Relaxed structures: Ta2MoVC4

Biaxial strain was applied to Ta2MoVC4 in the (0001) plane. Positive strain is tensile. The atoms and the rest of the lattice relaxed, so that the only stress is the imposed one.

Ta2MoVC4 (R-3m), +0.5% biaxial strain in the (0001) plane, relaxed in PBEsol (VASP):
{"group": "R-3m", "cell": {"a": 3.1, "c": 29.745}, "sites": [["C", "6c", 0, 0, 0.1278], ["C", "6c", 0, 0, 0.3758], ["Mo", "3a", 0, 0, 0], ["Ta", "6c", 0, 0, 0.2475], ["V", "3b", 0, 0, 0.5]]}

Ta2MoVC4 (R-3m), +1% biaxial strain in the (0001) plane, relaxed in PBEsol (VASP):
{"group": "R-3m", "cell": {"a": 3.115, "c": 29.64}, "sites": [["C", "6c", 0, 0, 0.1277], ["C", "6c", 0, 0, 0.3758], ["Mo", "3a", 0, 0, 0], ["Ta", "6c", 0, 0, 0.2476], ["V", "3b", 0, 0, 0.5]]}

Ta2MoVC4 (R-3m), +1.5% biaxial strain in the (0001) plane, relaxed in PBEsol (VASP):
{"group": "R-3m", "cell": {"a": 3.131, "c": 29.538}, "sites": [["C", "6c", 0, 0, 0.1276], ["C", "6c", 0, 0, 0.3757], ["Mo", "3a", 0, 0, 0], ["Ta", "6c", 0, 0, 0.2476], ["V", "3b", 0, 0, 0.5]]}

Ta2MoVC4 (R-3m), +1.5% biaxial strain in the (0001) plane, other dimensions held, relaxed in PBEsol (VASP):
{"group": "R-3m", "cell": {"a": 3.131, "c": 29.857}, "sites": [["C", "6c", 0, 0, 0.1276], ["C", "6c", 0, 0, 0.3758], ["Mo", "3a", 0, 0, 0], ["Ta", "6c", 0, 0, 0.2476], ["V", "3b", 0, 0, 0.5]]}
